Crystal record: NaLa2TlS4 (P2/m)

NaLa2TlS4 was modelled from NaLa2TlTe4 (P2/m) by replacing Te by S.

How was it computed?
VASP relaxed the cell in HSE06, with PBE PAW potentials (Na_pv, S, La, Tl_d), a 450 eV cutoff, Gaussian smearing of 0.02 eV, 25% exact exchange screened at 0.2 1/Å, and energies, forces and stresses corrected to twice the k-points along each axis by r2SCAN's change. A copy was also relaxed with r2SCAN (VASP).

Computing times, on virtual CPUs of a shared Intel Xeon server
Method | k-points | One run
HSE06 (VASP) | 2×4×2 | 4.4 min on 8 CPUs
r2SCAN (VASP) | 4×7×4 | 4 min on 2 CPUs
mBJ (VASP) | 4×7×4 | 15 min on 1 CPU
rMGGAC (VASP) | 4×7×4 | 13 min on 2 CPUs
PBE0 (VASP) | 2×4×2 | 2.7 min on 6 CPUs
RPA@r2SCAN (VASP) | n/a | 3 h on 16 CPUs
One run is the wall time to compute the 8-atom cell from scratch, at fixed geometry with those k-points, plus any analysis of its bands, orbitals and charges, which differs between methods. Semilocal runs correct the energies, forces and stresses of HSE06 (VASP) for a coarse k-mesh, and a single run's time leaves them out. The RPA's time for a cell covers about twenty starts of its program, on the primitive cell and several k-meshes, which count as one run.

Spin-orbit coupling is left out of the properties listed below, though the crystal holds Tl. The formation energy's elemental references include the S8 molecule. The HSE06 k-mesh is coarse, which can put its gap about 0.05 eV off.

What does the calculation predict?
Band gap (eV): HSE06 gives 2.43, r2SCAN gives 2.04
Formation energy (eV/atom): HSE06 gives −1.830, r2SCAN gives −1.932
Volume per atom (Å³): HSE06 gives 27.89, r2SCAN gives 27.84
Harmonic-mean hole mass (m_e): HSE06 gives 0.38, r2SCAN gives 0.42

In HSE06 the gap is indirect; the valence edge is mainly S p and Tl s; the conduction edge is mainly La d. PBE0 typically makes a semiconductor's gap 0.5 eV too wide. The hybrid PBE0 in the program VASP disagrees on the band gap, giving 3.10 eV. PBEsol in the program GPAW has no result, as it didn't converge within the allowed steps.

What is known of its stability?
At 0 K, the machine-learned potential PET-OMat-S finds no imaginary vibration in a supercell of 16 atoms. The RPA's numerical error is about 5 meV per atom in a crystal with a clear gap and 15 in one without, or at times three times that, so it doesn't resolve smaller differences. In RPA@r2SCAN (VASP), at the HSE06 geometry, this crystal's formation energy from the elements is −1.911 eV/atom.

Where are the atoms?
The crystal is monoclinic (P2/m). Its primitive cell in POSCAR format:
NaLa2TlS4
1.0
7.3752 0 -0.0046
0 4.2536 0
-2.4771 0 7.1136
Na S La Tl
1 4 2 1
Direct
0 0 0
0.2353 0 0.7128
0.7647 0 0.2872
0.2564 0.5 0.2812
0.7436 0.5 0.7188
0 0.5 0.5
0.5 0 0.5
0.5 0.5 0